Relaxed structures: ZrTiPt2Si4

The amount of Au in ZrTiPt2Si4 was varied, by putting it in place of one Pt atom (site 1 of 2) in cells of 32 and 16 atoms. In each cell the atoms and the lattice relaxed.

ZrTiPt2Si4 (Pm), relaxed in PBE:
{"group": "Pm", "cell": {"a": 4.831, "b": 3.64, "c": 7.224, "beta": 90.01}, "sites": [["Pt", "1a", 0.6551, 0, 0.3491], ["Pt", "1a", 0.852, 0, 0.8299], ["Si", "1a", 0.1631, 0, 0.4504], ["Si", "1a", 0.3444, 0, 0.9262], ["Si", "1b", 0.6472, 0.5, 0.0445], ["Si", "1b", 0.8465, 0.5, 0.5605], ["Ti", "1b", 0.3497, 0.5, 0.6684], ["Zr", "1b", 0.142, 0.5, 0.171]]}

Au substituting for Pt (site 1 of 2) in ZrTiPt2Si4 (Pm), 12.5% Au, relaxed in r2SCAN:
32
Lattice="-4.7547 0 7.3157 4.8215 0 7.3577 -4.7881 7.2449 -0.021" pbc="T T T"
Zr -4.095 5.443 1.224
Pt -1.645 0 2.62
Pt -1.611 3.623 2.631
Si 0.72 0 3.327
Si -3.97 3.635 3.257
Si -0.712 1.84 4.107
Si -5.5 5.405 4.086
Ti -3.096 1.827 4.877
Ti 1.686 1.808 4.899
Ti -3.102 5.437 4.877
Pt -0.665 0 6.081
Pt -5.45 3.602 6.094
Pt -0.662 3.642 6.115
Si -3.112 0 6.746
Si 1.681 0 6.795
Si -3.103 3.641 6.777
Si 1.685 3.604 6.798
Si -1.652 1.825 7.522
Si -6.44 5.42 7.501
Si 3.129 1.804 7.673
Si -1.66 5.441 7.652
Zr -4.061 1.802 8.561
Zr 0.697 1.804 8.604
Zr -4.091 5.441 8.583
Au -1.666 0 9.894
Pt -1.578 3.622 9.968
Si -3.936 3.61 10.593
Si 0.831 0 10.659
Si -0.658 1.875 11.512
Si -5.446 5.37 11.491
Ti -3.063 5.418 12.213
Pt -0.663 0 13.429

Au substituting for Pt (site 1 of 2) in ZrTiPt2Si4 (Pm), 12.5% Au, relaxed in PBE:
32
Lattice="-4.8255 0 7.3118 4.8411 0 7.3199 -4.8333 7.2629 -0.004" pbc="T T T"
Zr -4.132 5.456 1.233
Pt -1.66 0 2.555
Pt -1.63 3.636 2.564
Si 0.721 0 3.317
Si -4.002 3.643 3.259
Si -0.736 1.853 4.107
Si -5.569 5.41 4.103
Ti -3.138 1.838 4.884
Ti 1.69 1.813 4.885
Ti -3.144 5.45 4.881
Pt -0.713 0 6.059
Pt -5.541 3.614 6.091
Pt -0.708 3.649 6.095
Si -3.175 0 6.744
Si 1.658 0 6.773
Si 1.662 3.607 6.78
Si -3.171 3.656 6.776
Si -1.697 1.838 7.548
Si -6.53 5.425 7.544
Si 3.13 1.804 7.684
Si -1.703 5.458 7.68
Zr -4.124 1.807 8.549
Zr 0.68 1.803 8.58
Zr -4.153 5.46 8.576
Au -1.71 0 9.832
Pt -1.622 3.627 9.88
Si 0.829 0 10.632
Si -3.994 3.62 10.574
Si -0.707 1.876 11.486
Si -5.54 5.387 11.482
Ti -3.13 5.425 12.2
Pt -0.73 0 13.385

Au substituting for Pt (site 1 of 2) in ZrTiPt2Si4 (Pm), 25% Au, relaxed in r2SCAN:
16
Lattice="-4.79 3.6226 -0.0173 4.79 3.6226 0.0173 -0.0291 -3.6226 -7.4047" pbc="T T T"
Si -1.722 -1.833 -7.179
Si -1.722 1.833 -7.179
Zr 0.651 -1.811 -6.138
Zr 0.651 1.811 -6.138
Au -1.691 0 -4.843
Pt -1.638 3.623 -4.717
Si 0.798 0 -4.083
Si 0.743 3.623 -4.072
Si 4.067 1.772 -3.165
Si -0.723 1.85 -3.182
Ti -3.135 1.816 -2.481
Ti 1.655 1.807 -2.463
Pt -0.724 0 -1.262
Pt -0.71 3.623 -1.222
Si -3.155 3.623 -0.573
Si 1.634 3.623 -0.558

Au substituting for Pt (site 1 of 2) in ZrTiPt2Si4 (Pm), 25% Au, relaxed in PBE:
16
Lattice="-4.8315 3.6321 -0.0007 4.8315 3.6321 0.0007 -0.0038 -3.6321 -7.3872" pbc="T T T"
Si -1.71 -1.856 -7.116
Si -1.71 1.856 -7.116
Zr 0.687 -1.812 -6.122
Zr 0.687 1.812 -6.122
Au -1.683 0 -4.867
Pt -1.625 3.632 -4.783
Si 0.841 0 -4.072
Si 0.772 3.632 -4.063
Si 4.106 1.776 -3.168
Si -0.726 1.856 -3.168
Ti -3.152 1.82 -2.453
Ti 1.68 1.812 -2.452
Pt -0.734 0 -1.269
Pt -0.738 3.632 -1.221
Si 1.63 3.632 -0.561
Si -3.188 3.632 -0.547
